Relaxed structures: CdI2

In CdI2, every I atom was replaced by F, Cl or Br. Each began in the structure of CdI2, and the atoms and the lattice relaxed within its symmetry.

CdF2 (P-3m1), relaxed in PBE+D3(BJ) (VASP):
{"group": "P-3m1", "cell": {"a": 3.71, "c": 10.292}, "sites": [["Cd", "1a", 0, 0, 0], ["Cd", "2d", "1/3", "2/3", 0.6627], ["F", "2c", 0, 0, 0.2532], ["F", "2d", "1/3", "2/3", 0.085], ["F", "2d", "1/3", "2/3", 0.422]]}

CdCl2 (P-3m1), relaxed in PBE+D3(BJ) (VASP):
{"group": "P-3m1", "cell": {"a": 3.861, "c": 17.533}, "sites": [["Cd", "1a", 0, 0, 0], ["Cd", "2d", "1/3", "2/3", 0.6669], ["Cl", "2c", 0, 0, 0.2507], ["Cl", "2d", "1/3", "2/3", 0.0824], ["Cl", "2d", "1/3", "2/3", 0.4155]]}

CdBr2 (P-3m1), relaxed in PBE+D3(BJ) (VASP):
{"group": "P-3m1", "cell": {"a": 4.005, "c": 18.894}, "sites": [["Br", "2c", 0, 0, 0.2495], ["Br", "2d", "1/3", "2/3", 0.0836], ["Br", "2d", "1/3", "2/3", 0.4166], ["Cd", "1a", 0, 0, 0], ["Cd", "2d", "1/3", "2/3", 0.6669]]}
